Relaxed structures: VReSe2S2

A uniaxial stress strained a sheet of VReSe2S2 in its plane, at right angles to a shortest lattice vector. Positive strain is tensile. The atoms and the rest of the lattice relaxed, so that the only stress is the imposed one.

A sheet of VReSe2S2, -1% uniaxial strain in its plane, at right angles to a shortest lattice vector, relaxed in PBE (VASP):
6
Lattice="5.494 0 0 0 3.2066 0 0 0 16.1515" pbc="T T F"
Se 3.687 0 6.383
S 0.889 1.603 6.6
V 0.003 0 8.077
Re 2.738 1.603 8.075
S 3.692 0 9.554
Se 0.895 1.603 9.766

A sheet of VReSe2S2, -0.5% uniaxial strain in its plane, at right angles to a shortest lattice vector, relaxed in PBE (VASP):
6
Lattice="5.5218 0 0 0 3.2028 0 0 0 16.1515" pbc="T T F"
Se 3.706 0 6.384
S 0.894 1.601 6.602
V 0.001 0 8.077
Re 2.75 1.601 8.075
S 3.711 0 9.552
Se 0.9 1.601 9.764

A sheet of VReSe2S2, +0.5% uniaxial strain in its plane, at right angles to a shortest lattice vector, relaxed in PBE (VASP):
6
Lattice="5.5773 0 0 0 3.1954 0 0 0 16.1515" pbc="T T F"
Se 3.744 0 6.388
S 0.906 1.598 6.607
V 5.576 0 8.077
Re 2.776 1.598 8.075
S 3.749 0 9.548
Se 0.911 1.598 9.759

A sheet of VReSe2S2, +1% uniaxial strain in its plane, at right angles to a shortest lattice vector, relaxed in PBE (VASP):
6
Lattice="5.605 0 0 0 3.1921 0 0 0 16.1515" pbc="T T F"
Se 3.763 0 6.39
S 0.911 1.596 6.609
V 5.602 0 8.077
Re 2.788 1.596 8.075
S 3.768 0 9.546
Se 0.917 1.596 9.757

A sheet of VReSe2S2, +1% uniaxial strain in its plane, at right angles to a shortest lattice vector, other dimensions held, relaxed in PBE (VASP):
6
Lattice="5.605 0 0 0 3.199 0 0 0 16.1515" pbc="T T F"
Se 3.763 0 6.392
S 0.911 1.6 6.61
V 5.602 0 8.077
Re 2.789 1.6 8.075
S 3.767 0 9.545
Se 0.917 1.6 9.756
